Trigonal CoNiSe3 from first principles

This crystal was modelled from CoNiO3 (P-1) by replacing O by Se.

How was it computed?
We optimised the atoms and lattice with plane-wave r2SCAN in VASP, keeping the symmetry. For comparison we relaxed it with PBEsol (Quantum ESPRESSO) and optB88-vdW (VASP).

Computing times, on virtual CPUs of a shared Intel Xeon server
Method | k-points | One run
r2SCAN (VASP) | 8×8×8 | not given
PBEsol (Quantum ESPRESSO) | 8×8×8 | 5.4 min on 8 CPUs
optB88-vdW (VASP) | 8×8×8 | not given
LAK (VASP) | 8×8×8 | not given
One run is the wall time to compute the 10-atom cell from scratch, at fixed geometry with those k-points, plus any analysis of its bands, orbitals and charges, which differs between methods.

The properties listed below are for a state with no moment on Co or Ni. The density of states is a broadened average over interpolated bands, and can be 20% or more from the value at the Fermi level itself.

Where are the atoms?
The crystal is trigonal (R-3). Its primitive cell in POSCAR format:
CoNiSe3
1.0
6.0585 -0.0378 -0.0346
-2.9966 5.2658 -0.0015
-3.0096 -1.7112 5.3448
Se Co Ni
6 2 2
Direct
0.8104 0.7552 0.2544
0.5008 0.9447 0.7456
0.8009 0.556 0.7456
0.1991 0.444 0.2544
0.4992 0.0553 0.2544
0.1896 0.2448 0.7456
0.6952 0.8476 0.5428
0.3048 0.1524 0.4572
0.6977 0.3488 0.0465
0.3023 0.6512 0.9535

What does the calculation predict?
Formation energy (eV/atom): r2SCAN gives −0.294, PBEsol gives −0.310, optB88-vdW gives −0.289
Volume per atom (Å³): r2SCAN gives 16.92, PBEsol gives 16.33, optB88-vdW gives 17.34
Density of states at E_F (states/eV per atom): r2SCAN gives 0.73, PBEsol gives 0.78, optB88-vdW gives 0.82

It has no band gap in r2SCAN, and the states at the Fermi level are mainly Ni d, Co d and Se p.

What is known of its stability?
At 0 K, local-orbital PBEsol in the program SIESTA finds no imaginary vibration at the zone centre.